Computed properties of Sc2SnC (R-3m)

This crystal was derived from Sc2SnN (R-3m) by replacing N by C.

We optimised the atoms and lattice with plane-wave r2SCAN in our DFT code, keeping the symmetry. For comparison we relaxed it with PBEsol (our DFT code).

Computing times, on virtual CPUs of a shared AMD EPYC server
Method | k-points | One run
r2SCAN (our DFT code) | 13×13×13 | 61 s on 1 CPU
PBEsol (our DFT code) | 13×13×13 | 30 s on 1 CPU
MS-PBEl (VASP) | 13×13×13 | not given
r2SCAN+D3(BJ)-ATM (our DFT code) | 13×13×13 | 39 s on 1 CPU
HSE06 (our DFT code) | 11×11×11 | 31 s on 8 CPUs
One run is the wall time to compute the 4-atom cell from scratch, at fixed geometry with those k-points, plus any analysis of its bands, orbitals and charges, which differs between methods.

The formation energy's elemental references include diamond-cubic C. The plasma energy is the unscreened one, from the bands' slopes on the Fermi surface, which was sampled on a fine grid of its own, and not on the k-mesh. It is not the plasmon's energy, which is shifted by transitions between bands. Among metals that have been measured, Drude fits to optical data mostly come within 10% of such values for simple and noble metals. They are up to about 40% lower for transition metals and their compounds, and lower still for strongly correlated ones. The mean over directions is a root mean square, and can be far from the value in any one direction: here the values in the basal plane and along c differ by a factor of up to 2.9. The resistivity is only the part that phonons cause in a perfect, ordered crystal, by the Boltzmann equation with harmonic phonons and no thermal expansion. In tests, half of 74 compounds measured 1.1 to 2 times r2SCAN's value, or 1.2 to 2.1 times PBEsol's, in part from their defects. A quarter measured more, carbides often several times as much, and a few about a third less than was computed. The mean over directions is the inverse of the mean conductivity, and is near a polycrystal's value.

Trigonal, R-3m (No. 166, hexagonal axes), with a = 3.376 Å, c = 22.222 Å
C 3b (0, 0, 1/2)
Sc 6c (0, 0, 0.2211)
Sn 3a (0, 0, 0)

Property | Method and value
Formation energy (eV/atom) | r2SCAN gives −0.824, PBEsol gives −0.744
Volume per atom (Å³) | r2SCAN gives 18.28, PBEsol gives 17.80
Resistivity from phonons at 300 K (mean over directions), in μΩ cm | r2SCAN gives 30.9, PBEsol gives 22.5
Drude plasma energy (mean over directions), in eV | r2SCAN gives 4.76, PBEsol gives 4.69

It has no band gap in r2SCAN, and the states at the Fermi level are mainly Sc d. It has none in HSE06 either.

At 0 K, r2SCAN finds no imaginary vibration in a supercell of 500 atoms, though the machine-learned potential SevenNet-0 finds a vibration that is very soft or unstable.